Computed properties of BeCdZnSe3 (P3m1)

BeCdZnSe3 was derived from MgCdZnTe3 (P3m1; itself made from CdTe by substitution) by replacing Te by Se, then replacing Mg by Be.

PBEsol: plane-wave DFT (VASP), gave the structure
G0W0@PBEsol: many-body GW (VASP), at the PBEsol geometry
MACE-MPA-0: machine-learned potential, relaxed for itself
HSE06@PBE: hybrid DFT (GPAW), at the PBEsol geometry

Computing times, on virtual CPUs of a shared Intel Xeon server
Method | k-points | One run
PBEsol (VASP) | 7×7×3 | not given
HSE06@PBE (GPAW) | 4×4×2 | 50 s on 2 CPUs
G0W0@PBEsol (VASP) | 3×3×1 | not given
MACE-MPA-0 | n/a | under 1 s on 1 CPU
One run is the wall time to compute the 6-atom cell from scratch, at fixed geometry with those k-points, plus any analysis of its bands, orbitals and charges, which differs between methods.

The G0W0@PBEsol gap is rough, as its k-mesh is coarse.

The crystal is trigonal (P3m1). Its primitive cell in POSCAR format:
BeCdZnSe3
1.0
3.9556 0 0
-1.9778 3.4256 0
0 0 9.8919
Be Zn Cd Se
1 1 1 3
Direct
0 0 0.9904
0.6667 0.3333 0.6821
0.3333 0.6667 0.3179
0 0 0.7674
0.6667 0.3333 0.4381
0.3333 0.6667 0.0541

Be has 4 Se at 2.21 to 2.37 Å; Zn has 4 Se at 2.41 to 2.43 Å; Cd has 4 Se at 2.57 to 2.61 Å.

Property | Method and value
Band gap (eV) | PBEsol gives 1.07, G0W0@PBEsol gives 1.99, HSE06@PBE gives 2.09
Formation energy (eV/atom) | PBEsol gives −0.596, MACE-MPA-0 gives −0.634
Volume per atom (Å³) | PBEsol gives 22.34, MACE-MPA-0 gives 23.54
Bulk modulus (GPa) | PBEsol gives 62, MACE-MPA-0 gives 56
Harmonic-mean electron mass (m_e) | PBEsol gives 0.113
Harmonic-mean hole mass (m_e) | PBEsol gives 0.30
Shear modulus (GPa) | PBEsol gives 25, MACE-MPA-0 gives 22

In PBEsol the gap is direct; the valence edge is mainly Se p; the conduction edge is mainly Se s and Zn s.

At 0 K, PBEsol finds no imaginary vibration at the zone centre.